Relaxed structures: BiSbSeTe2

One point defect at a time was put into BiSbSeTe2: Sb vacancy (next to 3 Se and 3 Te); Bi interstitial; H interstitial. The perfect cell has 30 atoms. Its lattice was held, and the atoms relaxed.

BiSbSeTe2 (Cm), relaxed in PBE+D3(BJ) (VASP):
{"group": "Cm", "cell": {"a": 7.352, "b": 4.243, "c": 19.766, "beta": 97.09}, "sites": [["Bi", "2a", 0.1998, 0, 0.5998], ["Bi", "2a", 0.3043, 0.5, 0.4101], ["Sb", "2a", 0.1972, 0.5, 0.0934], ["Sb", "2a", 0.2969, 0, 0.8918], ["Se", "2a", 0.0016, 0.5, 0.5038], ["Se", "2a", 0.1059, 0.5, 0.8184], ["Te", "2a", 0.1064, 0, 0.3178], ["Te", "2a", 0.3938, 0, 0.1819], ["Te", "2a", 0.3973, 0.5, 0.6913], ["Te", "2a", 0.4969, 0.5, 0.9918]]}

A neutral Sb vacancy (next to 3 Se and 3 Te) in BiSbSeTe2 (Cm), 30-atom cell, spin-polarized, relaxed in PBE+D3(BJ) (VASP):
29
Lattice="-6.3655 3.6737 0.001 0.0012 7.3495 -0.001 -2.1178 -1.2227 -19.6145" pbc="T T T"
Te -8.42 2.487 -19.502
Te -4.312 2.474 -19.505
Te -6.378 6.052 -19.505
Sb -2.139 3.666 -17.411
Sb -4.259 7.338 -17.411
Se -2.273 1.295 -16.112
Se -4.095 4.985 -16.064
Se -6.379 8.408 -16.112
Te -4.272 2.484 -13.608
Te -6.349 6.082 -13.608
Te -2.061 6.159 -13.61
Bi -6.351 3.682 -11.762
Bi -2.108 3.68 -11.83
Bi -4.232 7.357 -11.83
Se -2.146 1.253 -9.891
Se -4.193 4.928 -9.884
Se -6.353 8.538 -9.891
Bi -2.106 6.133 -8.057
Bi -4.238 2.459 -8.038
Bi -6.354 6.123 -8.038
Te -6.349 3.683 -6.187
Te -2.112 3.686 -6.22
Te -4.228 7.351 -6.22
Te -2.134 1.22 -3.555
Te -6.375 8.565 -3.555
Te -4.25 4.895 -3.472
Sb -4.255 2.374 -1.753
Sb -6.436 6.151 -1.753
Sb -2.069 6.154 -1.757

A neutral Bi interstitial in BiSbSeTe2 (Cm), 30-atom cell, relaxed in PBE+D3(BJ) (VASP):
31
Lattice="-6.3655 3.6737 0.001 0.0012 7.3495 -0.001 -2.1178 -1.2227 -19.6145" pbc="T T T"
Te -4.317 2.407 -19.538
Te -8.43 2.623 -19.525
Te -6.185 6.086 -19.526
Sb -2.07 3.704 -18.209
Sb -6.297 3.714 -17.439
Sb -4.174 7.388 -17.44
Se -2.069 0.829 -15.897
Se -4.559 5.143 -15.897
Se -5.898 1.494 -15.844
Bi -2.003 3.743 -15.293
Te -4.15 2.503 -13.105
Te -6.287 6.168 -13.1
Te -2.044 6.17 -13.101
Bi -6.285 3.716 -11.309
Bi -2.039 3.722 -11.288
Bi -4.166 7.397 -11.31
Se -2.04 1.245 -9.514
Se -4.185 4.96 -9.514
Se -6.258 8.635 -9.514
Bi -4.156 2.5 -7.732
Bi -6.293 6.178 -7.713
Bi -2.038 6.159 -7.714
Te -6.283 3.723 -5.931
Te -2.055 3.713 -5.914
Te -4.158 7.395 -5.932
Te -6.301 8.61 -3.615
Te -2.062 1.262 -3.516
Te -4.181 4.932 -3.516
Sb -2.044 6.128 -1.865
Sb -6.324 6.189 -1.864
Sb -4.235 2.454 -1.848

A neutral H interstitial in BiSbSeTe2 (Cm), 30-atom cell, relaxed in PBE+D3(BJ) (VASP):
31
Lattice="-6.3655 3.6737 0.001 0.0012 7.3495 -0.001 -2.1178 -1.2227 -19.6145" pbc="T T T"
Te -4.299 2.472 -19.414
Te -6.421 6.171 -19.402
Te -2.271 6.209 -19.37
Sb -6.431 3.708 -17.449
Sb -2.179 3.72 -17.447
Sb -4.317 7.394 -17.421
Se -2.166 1.244 -16.023
Se -4.302 4.944 -16.021
Se -6.508 8.653 -15.99
Te -4.231 2.44 -13.558
Te -6.358 6.13 -13.546
Te -2.134 6.136 -13.538
Bi -6.348 3.669 -11.768
Bi -2.114 3.675 -11.762
Bi -4.243 7.347 -11.751
Se -2.073 1.206 -9.878
Se -4.226 4.894 -9.866
Se -6.368 8.575 -9.86
Bi -4.129 2.39 -8.11
Bi -6.314 6.135 -8.034
Bi -2.097 6.092 -8.034
Te -6.273 3.63 -6.274
Te -2.102 3.65 -6.22
Te -4.212 7.355 -6.215
H -1.051 0.61 -4.663
Te -2.248 1.294 -3.477
Te -4.328 4.911 -3.478
Te -6.422 8.642 -3.473
Sb -2.252 6.139 -1.767
Sb -6.45 6.217 -1.765
Sb -4.478 2.585 -1.629
